Relaxed structures: Cu2SnS3

Films of Cu2SnS3 with (100) faces were cut to different thicknesses. Each has the bulk's composition, and bare surfaces. Indices refer to the conventional cell of the ordered crystal (Cmc21). The in-plane lattice was held at the bulk's, and all atoms relaxed.

Cu2SnS3 (Cmc21), relaxed in r2SCAN (VASP):
{"group": "Cmc2_1", "cell": {"a": 11.435, "b": 6.618, "c": 6.337}, "sites": [["Cu", "8b", 0.1694, 0.1644, 0.4994], ["S", "4a", 0, 0.3181, 0.6207], ["S", "8b", 0.1764, 0.1565, 0.1381], ["Sn", "4a", 0, 0.3157, 0.0176]]}

Cu2SnS3 (Cmc21), relaxed in PBEsol (Quantum ESPRESSO):
{"group": "Cmc2_1", "cell": {"a": 11.36, "b": 6.563, "c": 6.29}, "sites": [["Cu", "8b", 0.1692, 0.1646, 0.4995], ["S", "4a", 0, 0.313, 0.6171], ["S", "8b", 0.1787, 0.1545, 0.1396], ["Sn", "4a", 0, 0.3155, 0.0179]]}

The (100) surface of Cu2SnS3 (Cmc21), 5.7 Å film, relaxed in r2SCAN (VASP):
12
Lattice="6.3377 0 0 0 6.6173 0 0 0 17.0561" pbc="T T F"
S 0.922 2.191 6.452
S 4.09 4.426 6.452
Cu 3.016 2.563 7.07
Cu 6.185 4.054 7.07
Sn 0.216 1.241 8.528
S 4.034 1.176 8.528
S 0.865 5.442 8.528
Sn 3.385 5.376 8.528
Cu 3.016 2.563 9.986
Cu 6.185 4.054 9.986
S 0.922 2.191 10.604
S 4.09 4.426 10.604

The (100) surface of Cu2SnS3 (Cmc21), 5.7 Å film, relaxed in PBEsol (Quantum ESPRESSO):
12
Lattice="6.2897 0 0 0 6.5634 0 0 0 17.0561" pbc="T T F"
S 0.923 2.186 6.433
S 4.068 4.378 6.433
Cu 2.992 2.547 7.081
Cu 6.137 4.017 7.081
S 3.985 1.178 8.528
Sn 0.217 1.251 8.528
Sn 3.362 5.313 8.528
S 0.84 5.385 8.528
Cu 2.992 2.547 9.975
Cu 6.137 4.017 9.975
S 0.923 2.186 10.623
S 4.068 4.378 10.623

The (100) surface of Cu2SnS3 (Cmc21), 11.4 Å film, relaxed in r2SCAN (VASP):
24
Lattice="6.3377 0 0 0 6.6173 0 0 0 22.7385" pbc="T T F"
S 0.884 2.214 6.442
S 4.053 4.403 6.442
Cu 2.977 2.55 7.075
Cu 6.146 4.067 7.075
Sn 0.167 1.237 8.496
S 3.988 1.181 8.526
S 0.819 5.437 8.526
Sn 3.336 5.38 8.496
Cu 3.197 2.227 10.44
Cu 0.028 4.391 10.44
S 0.913 2.268 10.535
S 4.081 4.349 10.535
S 4.081 1.04 12.203
S 0.913 5.577 12.203
Cu 0.028 1.082 12.298
Cu 3.197 5.535 12.298
S 0.819 2.128 14.212
Sn 3.336 2.072 14.242
Sn 0.167 4.546 14.242
S 3.988 4.489 14.212
Cu 6.146 0.759 15.664
Cu 2.977 5.859 15.664
S 4.053 1.094 16.296
S 0.884 5.523 16.296

The (100) surface of Cu2SnS3 (Cmc21), 11.4 Å film, relaxed in PBEsol (Quantum ESPRESSO):
24
Lattice="6.2897 0 0 0 6.5634 0 0 0 22.7385" pbc="T T F"
S 0.883 2.205 6.446
S 4.028 4.358 6.446
Cu 2.946 2.544 7.115
Cu 6.091 4.019 7.115
Sn 0.168 1.239 8.518
Sn 3.313 5.325 8.518
S 3.939 1.191 8.551
S 0.794 5.373 8.551
Cu 3.177 2.211 10.445
Cu 0.032 4.352 10.445
S 0.92 2.264 10.57
S 4.065 4.299 10.57
S 4.065 1.018 12.169
S 0.92 5.546 12.169
Cu 0.032 1.071 12.294
Cu 3.177 5.493 12.294
Sn 3.313 2.043 14.221
S 0.794 2.091 14.187
Sn 0.168 4.52 14.221
S 3.939 4.473 14.187
Cu 6.091 0.737 15.624
Cu 2.946 5.826 15.624
S 4.028 1.076 16.293
S 0.883 5.487 16.293

The (100) surface of Cu2SnS3 (Cmc21), 17.0 Å film, relaxed in r2SCAN (VASP):
36
Lattice="6.3377 0 0 0 6.6173 0 0 0 28.4209" pbc="T T F"
S 0.874 2.225 6.413
S 4.043 4.392 6.413
Cu 2.967 2.539 7.064
Cu 6.135 4.078 7.064
Sn 0.159 1.241 8.463
S 3.979 1.176 8.511
S 0.81 5.441 8.511
Sn 3.328 5.376 8.463
Cu 3.187 2.225 10.429
Cu 0.018 4.392 10.429
S 0.901 2.268 10.508
S 4.069 4.349 10.508
S 4.062 1.038 12.195
S 0.893 5.579 12.195
Cu 0.014 1.088 12.272
Cu 3.183 5.529 12.272
S 0.788 2.102 14.21
Sn 3.301 2.093 14.21
Sn 0.132 4.524 14.21
S 3.956 4.515 14.21
Cu 0.014 1.088 16.149
Cu 3.183 5.529 16.149
S 4.062 1.038 16.226
S 0.893 5.579 16.226
S 0.901 2.268 17.913
S 4.069 4.349 17.913
Cu 3.187 2.225 17.992
Cu 0.018 4.392 17.992
S 3.979 1.176 19.91
S 0.81 5.441 19.91
Sn 0.159 1.241 19.958
Sn 3.328 5.376 19.958
Cu 2.967 2.539 21.357
Cu 6.135 4.078 21.357
S 0.874 2.225 22.008
S 4.043 4.392 22.008

The (100) surface of Cu2SnS3 (Cmc21), 17.0 Å film, relaxed in PBEsol (Quantum ESPRESSO):
36
Lattice="6.2897 0 0 0 6.5634 0 0 0 28.4209" pbc="T T F"
S 0.873 2.208 6.445
S 4.018 4.356 6.445
Cu 2.937 2.542 7.117
Cu 6.082 4.022 7.117
Sn 0.158 1.241 8.518
Sn 3.303 5.322 8.518
S 3.929 1.189 8.555
S 0.784 5.374 8.555
Cu 3.169 2.207 10.447
Cu 0.024 4.356 10.447
S 0.909 2.266 10.571
S 4.054 4.298 10.571
S 4.041 1.02 12.184
S 0.896 5.544 12.184
Cu 0.015 1.073 12.288
Cu 3.16 5.49 12.288
S 0.759 2.049 14.21
Sn 3.276 2.078 14.21
Sn 0.131 4.485 14.21
S 3.903 4.514 14.21
Cu 0.015 1.073 16.133
Cu 3.16 5.49 16.133
S 4.041 1.02 16.237
S 0.896 5.544 16.237
S 0.909 2.266 17.85
S 4.054 4.298 17.85
Cu 3.169 2.207 17.974
Cu 0.024 4.356 17.974
Sn 0.158 1.241 19.903
S 3.929 1.189 19.866
Sn 3.303 5.322 19.903
S 0.784 5.374 19.866
Cu 2.937 2.542 21.304
Cu 6.082 4.022 21.304
S 0.873 2.208 21.976
S 4.018 4.356 21.976
